Trigonal Hf2Ti3O10 from first principles

Hf2Ti3O10 was modelled from Hf2Zr3O10 (R-3m; itself made from ZrO2 by substitution) by replacing Zr by Ti.

Method
The geometry is from PBE (VASP, 520 eV cutoff) under symmetry constraints. Single-point runs followed with r2SCAN+rVV10 (VASP). Values from the machine-learned potential SevenNet-l3i5 follow a separate relaxation.

Computing times, on virtual CPUs of a shared server
Method | k-points | One run
PBE (VASP) | 8×8×8 | 3 min on 4 CPUs
r2SCAN+rVV10 (VASP) | 8×8×8 | 10 min on 6 CPUs
SevenNet-l3i5 | n/a | 1.1 s on 1 CPU
One run is the wall time to compute the 15-atom cell from scratch, at fixed geometry with those k-points, plus any analysis of its bands, orbitals and charges, which differs between methods.

A machine-learned potential finds that this structure, once disturbed, distorts and gains at least 173 meV per atom.

Structure
The crystal is trigonal (R-3m). Its primitive cell in fractional coordinates:
a, b, c = 3.519, 3.519, 14.165 Å; α, β, γ = 90°, 97.14°, 120°
O 0.298 0.149 0.4469
O 0.702 0.851 0.5531
O 0.1078 0.5539 0.6616
O 0.5094 0.2547 0.7642
O 0.9041 0.9521 0.8562
O 0.3028 0.6514 0.9541
O 0.6972 0.3486 0.0459
O 0.0959 0.0479 0.1438
O 0.4906 0.7453 0.2358
O 0.8922 0.4461 0.3384
Ti 0.2071 0.6036 0.8107
Ti 0 0 0
Ti 0.7929 0.3964 0.1893
Hf 0.5948 0.7974 0.3923
Hf 0.4052 0.2026 0.6077

Stability
At 0 K, SevenNet-l3i5 finds it unstable, with imaginary vibration at the zone centre (down to 131i cm⁻¹).

Properties
Property | Method and value
Band gap (eV) | PBE gives 1.49, r2SCAN+rVV10 gives 1.88
Formation energy (eV/atom) | PBE gives −3.044, SevenNet-l3i5 gives −3.036
Volume per atom (Å³) | PBE gives 10.02, SevenNet-l3i5 gives 10.03
Harmonic-mean electron mass (m_e) | PBE gives 1.658
Harmonic-mean hole mass (m_e) | PBE gives 0.70

In PBE the gap is indirect; the valence edge is mainly O p; the conduction edge is mainly Ti d.